Relaxed structures: LaTaO4

In LaTaO4, one La atom in 4 was replaced by Sc, Ce or Eu. All runs used one cell of 24 atoms, in which the atoms and the lattice relaxed.

LaTaO4 (P21/c), relaxed in PBEsol (our DFT code):
{"group": "P2_1/c", "cell": {"a": 7.625, "b": 5.529, "c": 7.786, "beta": 101.08}, "sites": [["La", "4e", 0.1536, 0.227, 0.4021], ["O", "4e", 0.1178, 0.5139, 0.1672], ["O", "4e", 0.1625, 0.5101, 0.6362], ["O", "4e", 0.3322, 0.6626, 0.9469], ["O", "4e", 0.4458, 0.085, 0.7933], ["Ta", "4e", 0.3328, 0.7338, 0.1987]]}

LaTaO4 (P21/c), relaxed in SG4 (VASP):
{"group": "P2_1/c", "cell": {"a": 7.63, "b": 5.528, "c": 7.787, "beta": 101.09}, "sites": [["La", "4e", 0.1536, 0.2269, 0.4021], ["O", "4e", 0.1173, 0.514, 0.1674], ["O", "4e", 0.1627, 0.5091, 0.636], ["O", "4e", 0.3317, 0.6624, 0.9469], ["O", "4e", 0.4455, 0.0856, 0.7931], ["Ta", "4e", 0.3326, 0.7336, 0.1992]]}

Sc substituting for La in LaTaO4 (P21/c), 1 in 4, relaxed in PBEsol (our DFT code):
24
Lattice="0.1302 -5.443 0.0538 -7.6184 0.1812 -0.0627 1.4981 0.0383 -7.5428" pbc="T T T"
O -1.065 -1.649 -7.116
La 0.014 -3.807 -6.777
O -4.764 -0.138 -6.847
Ta -3.846 -3.926 -6.206
O -5.505 -2.952 -6.17
O -2.095 -4.82 -5.899
O -3.125 -2.202 -5.324
Ta -1.544 -1.117 -5.219
O 0.264 -5.377 -4.977
O -0.278 -2.501 -4.718
La -5.619 -1.148 -4.664
O -4.225 -4.516 -4.184
O -1.9 -0.699 -3.346
La -0.343 -4.092 -2.937
O -5.719 -2.657 -2.764
O -6.223 0.102 -2.409
Ta -4.48 -4.118 -2.321
O -2.789 -3.138 -2.125
Ta -2.179 -1.303 -1.461
O -3.925 -0.362 -1.51
O -0.42 -2.324 -1.22
O -1.014 -5.23 -0.981
Sc -6.134 -1.422 -1.012
O -4.97 -3.287 -0.435

Sc substituting for La in LaTaO4 (P21/c), 1 in 4, relaxed in SG4 (VASP):
24
Lattice="0.1324 -5.4463 0.0528 -7.6224 0.1843 -0.0622 1.4993 0.0363 -7.5389" pbc="T T T"
O -1.062 -1.654 -7.113
La 0.018 -3.809 -6.777
O -4.769 -0.136 -6.837
Ta -3.847 -3.927 -6.185
O -5.506 -2.938 -6.181
O -2.089 -4.82 -5.898
O -3.125 -2.201 -5.32
Ta -1.536 -1.116 -5.224
O 0.272 -5.381 -4.978
O -0.272 -2.505 -4.714
La -5.623 -1.148 -4.658
O -4.232 -4.516 -4.185
O -1.898 -0.695 -3.347
La -0.34 -4.097 -2.937
O -5.724 -2.658 -2.764
O -6.231 0.103 -2.406
Ta -4.487 -4.12 -2.307
O -2.789 -3.141 -2.129
Ta -2.178 -1.306 -1.469
O -3.931 -0.368 -1.51
O -0.422 -2.326 -1.225
O -1.014 -5.229 -0.98
Sc -6.135 -1.427 -1.001
O -4.968 -3.294 -0.435

Sc substituting for La in LaTaO4 (P21/c), 1 in 4, relaxed in r2SCAN (our DFT code):
24
Lattice="0.129 -5.4801 0.0561 -7.6472 0.1804 -0.0441 1.5227 0.0422 -7.5825" pbc="T T T"
O -1.04 -1.637 -7.148
O -4.758 -0.137 -6.873
La 0.015 -3.839 -6.811
Ta -3.846 -3.955 -6.238
O -5.51 -2.999 -6.171
O -2.104 -4.862 -5.897
O -3.111 -2.226 -5.357
Ta -1.543 -1.128 -5.235
O 0.267 -5.422 -5.002
O -0.277 -2.513 -4.744
La -5.625 -1.16 -4.676
O -4.228 -4.544 -4.178
O -1.896 -0.726 -3.359
La -0.348 -4.114 -2.955
O -5.716 -2.672 -2.754
O -6.235 0.118 -2.399
Ta -4.487 -4.141 -2.329
O -2.808 -3.15 -2.105
Ta -2.183 -1.304 -1.455
O -3.925 -0.355 -1.518
O -0.416 -2.322 -1.229
O -1.027 -5.265 -0.988
Sc -6.151 -1.414 -1.012
O -4.992 -3.322 -0.411

Sc substituting for La in LaTaO4 (P21/c), 1 in 4, relaxed in HSE06 (our DFT code):
24
Lattice="0.1268 -5.4658 0.0566 -7.6576 0.1764 -0.055 1.5139 0.0434 -7.5697" pbc="T T T"
O -1.043 -1.644 -7.14
O -4.769 -0.141 -6.867
La 0.021 -3.824 -6.785
Ta -3.857 -3.95 -6.232
O -5.519 -2.998 -6.153
O -2.113 -4.855 -5.904
O -3.113 -2.228 -5.358
Ta -1.555 -1.126 -5.225
O 0.25 -5.41 -4.994
O -0.288 -2.506 -4.733
La -5.653 -1.154 -4.68
O -4.244 -4.545 -4.178
O -1.894 -0.72 -3.356
La -0.344 -4.107 -2.942
O -5.727 -2.665 -2.761
O -6.245 0.12 -2.406
Ta -4.496 -4.131 -2.333
O -2.829 -3.132 -2.114
Ta -2.191 -1.3 -1.452
O -3.933 -0.354 -1.53
O -0.425 -2.31 -1.236
O -1.055 -5.24 -0.988
Sc -6.163 -1.412 -1.029
O -5.017 -3.32 -0.421

Ce substituting for La in LaTaO4 (P21/c), 1 in 4, spin-polarized, relaxed in PBEsol (our DFT code):
24
Lattice="0.0117 -5.502 0.0013 -7.6224 0.0162 -0.0542 1.508 -0.0014 -7.6232" pbc="T T T"
O -1.103 -1.849 -7.226
La 0.177 -3.993 -6.883
O -5.028 -5.472 -6.674
O -5.465 -2.818 -6.422
Ta -3.865 -4.023 -6.182
O -2.178 -5.009 -6.048
O -3.155 -2.275 -5.401
Ta -1.488 -1.274 -5.335
O 0.122 -0.061 -5.086
O -0.262 -2.675 -4.847
La -5.559 -1.254 -4.622
O -4.283 -4.597 -4.262
O -1.864 -0.877 -3.414
La -0.543 -4.247 -3.066
O -5.842 -2.799 -2.801
O -6.216 -5.44 -2.546
Ta -4.615 -4.221 -2.35
O -2.932 -3.229 -2.26
O -3.93 -0.47 -1.585
Ta -2.242 -1.454 -1.526
O -0.628 -2.655 -1.269
O -1.044 -0.041 -1.043
Ce -6.308 -1.519 -0.817
O -4.983 -3.596 -0.447

Ce substituting for La in LaTaO4 (P21/c), 1 in 4, spin-polarized, relaxed in r2SCAN (our DFT code):
24
Lattice="0.0175 -5.5601 0.0021 -7.6703 0.0243 -0.029 1.5429 -0.0019 -7.6535" pbc="T T T"
O -1.084 -1.848 -7.256
La 0.195 -4.03 -6.91
O -5.025 -5.523 -6.658
O -5.463 -2.872 -6.4
Ta -3.862 -4.073 -6.195
O -2.189 -5.082 -6.044
O -3.13 -2.32 -5.43
Ta -1.483 -1.288 -5.337
O 0.131 -0.073 -5.117
O -0.262 -2.696 -4.869
La -5.575 -1.261 -4.611
O -4.278 -4.637 -4.248
O -1.859 -0.9 -3.429
La -0.541 -4.283 -3.077
O -5.838 -2.829 -2.792
O -6.242 -5.467 -2.534
Ta -4.627 -4.259 -2.354
O -2.966 -3.24 -2.23
O -3.929 -0.458 -1.614
Ta -2.249 -1.46 -1.513
O -0.635 -2.652 -1.289
O -1.081 -0.022 -1.049
Ce -6.316 -1.513 -0.793
O -5.012 -3.667 -0.417

Eu substituting for La in LaTaO4 (P21/c), 1 in 4, spin-polarized, relaxed in PBEsol (our DFT code):
24
Lattice="0.0088 -5.4843 -0.0007 -7.6158 0.0122 -0.0653 1.4957 -0.0034 -7.5994" pbc="T T T"
O -1.119 -1.858 -7.204
La 0.172 -3.988 -6.869
O -5.01 -5.471 -6.682
O -5.46 -2.808 -6.439
Ta -3.867 -4.018 -6.187
O -2.18 -4.994 -6.057
O -3.162 -2.277 -5.37
Ta -1.498 -1.276 -5.318
O 0.12 -0.068 -5.071
O -0.269 -2.672 -4.835
La -5.553 -1.263 -4.615
O -4.305 -4.57 -4.265
O -1.881 -0.857 -3.408
La -0.528 -4.239 -3.05
O -5.873 -2.804 -2.791
O -6.197 -5.45 -2.539
Ta -4.625 -4.206 -2.34
O -2.934 -3.214 -2.277
O -3.918 -0.443 -1.554
Ta -2.253 -1.456 -1.522
O -0.643 -2.655 -1.268
O -1.024 -0.063 -1.036
Eu -6.359 -1.52 -0.83
O -4.969 -3.536 -0.457

Eu substituting for La in LaTaO4 (P21/c), 1 in 4, spin-polarized, relaxed in r2SCAN (our DFT code):
24
Lattice="0.0086 -5.526 -0.0001 -7.6612 0.012 -0.0454 1.5247 -0.0026 -7.6275" pbc="T T T"
O -1.101 -1.853 -7.229
La 0.18 -4.019 -6.897
O -5 -5.516 -6.693
O -5.472 -2.846 -6.434
Ta -3.871 -4.052 -6.206
O -2.193 -5.04 -6.04
O -3.148 -2.306 -5.401
Ta -1.495 -1.29 -5.328
O 0.132 -0.083 -5.098
O -0.273 -2.691 -4.852
La -5.565 -1.274 -4.612
O -4.328 -4.591 -4.258
O -1.878 -0.884 -3.42
La -0.539 -4.269 -3.064
O -5.877 -2.817 -2.777
O -6.229 -5.471 -2.511
Ta -4.647 -4.234 -2.343
O -2.962 -3.231 -2.248
O -3.921 -0.439 -1.574
Ta -2.266 -1.462 -1.518
O -0.643 -2.657 -1.282
O -1.047 -0.062 -1.04
Eu -6.388 -1.534 -0.815
O -5.001 -3.577 -0.436

Eu substituting for La in LaTaO4 (P21/c), 1 in 4, spin-polarized, relaxed in HSE06 (our DFT code):
24
Lattice="0.0336 -5.5133 0.0017 -7.6829 0.0466 -0.0579 1.5163 -0.0069 -7.6039" pbc="T T T"
O -1.105 -1.838 -7.209
La 0.157 -3.978 -6.872
O -4.994 -0.011 -6.692
O -5.48 -2.851 -6.414
Ta -3.876 -4.041 -6.193
O -2.187 -5.014 -6.028
O -3.15 -2.293 -5.393
Ta -1.515 -1.266 -5.306
O 0.119 -0.062 -5.092
O -0.283 -2.659 -4.829
La -5.621 -1.247 -4.626
O -4.331 -4.588 -4.256
O -1.877 -0.851 -3.411
La -0.491 -4.251 -3.038
O -5.868 -2.801 -2.789
O -6.225 -5.444 -2.498
Ta -4.633 -4.215 -2.35
O -2.964 -3.204 -2.241
O -3.934 -0.426 -1.582
Ta -2.269 -1.432 -1.512
O -0.63 -2.605 -1.284
O -1.098 -0.006 -1.036
Eu -6.364 -1.538 -0.827
O -5.01 -3.549 -0.445
